Computed properties of Nb2WMo (F-43m)

This crystal was derived from Ti2WMo (F-43m; itself made from Mo by substitution) by replacing Ti by Nb.

How was it computed?
We optimised the atoms and lattice with plane-wave PBEsol in our DFT code, keeping the symmetry. For comparison we relaxed it with RPBE+SOC (VASP).

Computing times, on virtual CPUs of a shared Intel Xeon (Granite Rapids) server
Method | k-points | One run
PBEsol (our DFT code) | 11×11×11 | 31 s on 1 CPU
RPBE+SOC (VASP) | 11×11×11 | not given
r2SCAN (our DFT code) | 11×11×11 | 24 s on 1 CPU
One run is the wall time to compute the 4-atom cell from scratch, at fixed geometry with those k-points, plus any analysis of its bands, orbitals and charges, which differs between methods.

The plasma energy is the unscreened one, from the bands' slopes on the Fermi surface, which was sampled on a fine grid of its own, and not on the k-mesh. It is not the plasmon's energy, which is shifted by transitions between bands. Among metals that have been measured, Drude fits to optical data mostly come within 10% of such values for simple and noble metals. They are up to about 40% lower for transition metals and their compounds, and lower still for strongly correlated ones. Spin-orbit coupling can matter with W: in tests on metals with 5d elements, it lowered the plasma energy by 5% typically and 17% at most. The resistivity is only the part that phonons cause in a perfect, ordered crystal, by the Boltzmann equation with harmonic phonons and no thermal expansion. In tests, half of 39 compounds measured 1.2 to 2 times PBEsol's, in part from their defects. A third measured more, carbides often several times as much, and a few somewhat less. Spin-orbit coupling is left out, and can matter with W: in tests with Ta, W, Re, Ir and Pt, leaving it out put the resistivity 4 to 36% low.

Where are the atoms?
{"space_group": "F-43m (No. 216)", "abc_angstrom": [6.394, 6.394, 6.394], "angles": [90, 90, 90], "sites": [["Nb", "4b", 0, 0, 0.5], ["Nb", "4d", 0.25, 0.25, 0.75], ["Mo", "4a", 0, 0, 0], ["W", "4c", 0.25, 0.25, 0.25]]}

What is known of its stability?
At 0 K, PBEsol finds no imaginary vibration in a supercell of 108 atoms.

What does the calculation predict?
Property | Method and value
Formation energy (eV/atom) | PBEsol gives −0.081, RPBE+SOC gives −0.048
Volume per atom (Å³) | PBEsol gives 16.33, RPBE+SOC gives 17.16
Resistivity from phonons at 300 K (mean over directions), in μΩ cm | PBEsol gives 4.68
Drude plasma energy (mean over directions), in eV | PBEsol gives 8.27

It has no band gap in PBEsol, and the states at the Fermi level are mainly Nb d and Mo d.